Crystal record: CuCo5O8 (F-43m)

CuCo5O8 was built from CuCo5S8 (F-43m) by replacing S by O.

The geometry is from PBEsol (GPAW, 800 eV cutoff) under symmetry constraints.

Computing times, on virtual CPUs of a shared server
Method | k-points | One run
PBEsol (GPAW) | 7×7×7 | 2.7 min on 8 CPUs
One run is the wall time to compute the 14-atom cell from scratch, at fixed geometry with those k-points, plus any analysis of its bands, orbitals and charges, which differs between methods.

The density of states is a broadened average over interpolated bands, and can be 20% or more from the value at the Fermi level itself. The orbitals' densities at the program's own Fermi level add up to more than the PBEsol density of states. Two such values in three are over 10% too low, and some by half. PBEsol often misses the gap of magnetic compounds like this one. The spins were started parallel, and another order may lie lower.

{"space_group": "F-43m (No. 216)", "abc_angstrom": [8.02, 8.02, 8.02], "angles": [90, 90, 90], "sites": [["O", "16e", 0.1398, 0.1398, 0.1398], ["O", "16e", 0.113, 0.113, 0.613], ["Co", "16e", 0.1254, 0.1254, 0.3746], ["Co", "4d", 0.25, 0.25, 0.75], ["Cu", "4a", 0, 0, 0]]}

Property | PBEsol
Formation energy (eV/atom) | −1.029
Spin moment per atom (μB) | 0.27
Volume per atom (Å³) | 9.21
Density of states within 0.4 eV of E_F (states/eV per atom) | 0.47

It has no band gap in PBEsol, and the states at the Fermi level are mainly Co d.